Relaxed structures: TiNiGeSi

In TiNiGeSi, every Si atom was replaced by V or Pb. Each began in the structure of TiNiGeSi, and the atoms and the lattice relaxed within its symmetry.

TiNiGeSi (Pmn21), relaxed in optB88-vdW (SIESTA):
{"group": "Pmn2_1", "cell": {"a": 3.87, "b": 5.781, "c": 5.139}, "sites": [["Ge", "2a", 0, 0.8262, 0.3433], ["Ni", "2a", 0, 0.385, 0.6656], ["Si", "2a", 0, 0.3899, 0.143], ["Ti", "2a", 0, 0.868, 0.8481]]}

TiNiGeV (Pmn21), relaxed in optB88-vdW (SIESTA):
{"group": "Pmn2_1", "cell": {"a": 4.231, "b": 5.087, "c": 5.149}, "sites": [["Ge", "2a", 0, 0.8068, 0.3665], ["Ni", "2a", 0, 0.3787, 0.633], ["Ti", "2a", 0, 0.8948, 0.866], ["V", "2a", 0, 0.3675, 0.1345]]}

TiNiGePb (Pmn21), relaxed in PBEsol (VASP):
{"group": "Pmn2_1", "cell": {"a": 4.124, "b": 6.506, "c": 5.31}, "sites": [["Ge", "2a", 0, 0.8672, 0.3777], ["Ni", "2a", 0, 0.1739, 0.6339], ["Pb", "2a", 0, 0.4232, 0.1112], ["Ti", "2a", 0, 0.8566, 0.8772]]}

TiNiGePb (Pmn21), relaxed in optB88-vdW (SIESTA):
{"group": "Pmn2_1", "cell": {"a": 4.172, "b": 6.718, "c": 5.38}, "sites": [["Ge", "2a", 0, 0.8638, 0.3784], ["Ni", "2a", 0, 0.1633, 0.6304], ["Pb", "2a", 0, 0.4221, 0.1121], ["Ti", "2a", 0, 0.8604, 0.879]]}
